Computed properties of HfZrSn2S4Se4 (P3m1)

This crystal was built from HfSnS2Se2 (P3m1; itself made from SnS2 by substitution) by making a 1 + 1 superlattice of Hf and Zr (0001) planes (on the ordered crystal's own axes).

Method
We optimised the atoms and lattice with plane-wave rev-vdW-DF2 in VASP, keeping the symmetry. We then ran the hybrid HSE06@PBE (GPAW) and GLLB-SC (GPAW) on the result.

Computing times, on virtual CPUs of a shared server
Method | k-points | One run
rev-vdW-DF2 (VASP) | 7×7×1 | not given
GLLB-SC (GPAW) | 7×7×1 | 2.5 min on 2 CPUs
HSE06@PBE (GPAW) | 4×4×1 | 1.7 min on 4 CPUs
One run is the wall time to compute the 12-atom cell from scratch, at fixed geometry with those k-points, plus any analysis of its bands, orbitals and charges, which differs between methods.

The formation energy's elemental references include the S8 molecule. In rev-vdW-DF2, the valence edge lies off the points of symmetry and was only roughly located, which at times puts the hole mass 10% or more off.

Structure
data_HfZrSn2S4Se4
_symmetry_space_group_name_H-M 'P3m1'
_symmetry_Int_Tables_number 156
_cell_length_a 3.742
_cell_length_b 3.742
_cell_length_c 24.264
_cell_angle_alpha 90
_cell_angle_beta 90
_cell_angle_gamma 120
loop_
_atom_site_label
_atom_site_fract_x
_atom_site_fract_y
_atom_site_fract_z
S1 0.3333 0.6667 0.3782
S2 0.3333 0.6667 0.8796
S3 0 0 0.4952
S4 0 0 0.9944
Se1 0.6667 0.3333 0.1209
Se2 0.6667 0.3333 0.6206
Se3 0 0 0.2557
Se4 0 0 0.7554
Sn1 0.3333 0.6667 0.1883
Sn2 0.3333 0.6667 0.688
Zr1 0.6667 0.3333 0.4367
Hf1 0.6667 0.3333 0.937

Properties
Property | rev-vdW-DF2 | HSE06@PBE | GLLB-SC
Band gap (eV) | 0.46 | 1.32 | 1.25
Formation energy (eV/atom) | −1.007 | n/a | n/a
Volume per atom (Å³) | 24.52 | n/a | n/a
Harmonic-mean electron mass (m_e) | 0.526 | n/a | 0.487
Harmonic-mean hole mass (m_e) | 0.61 | n/a | 0.66

In rev-vdW-DF2 the gap is indirect; the valence edge is mainly Se p; the conduction edge is mainly Zr d and Se p.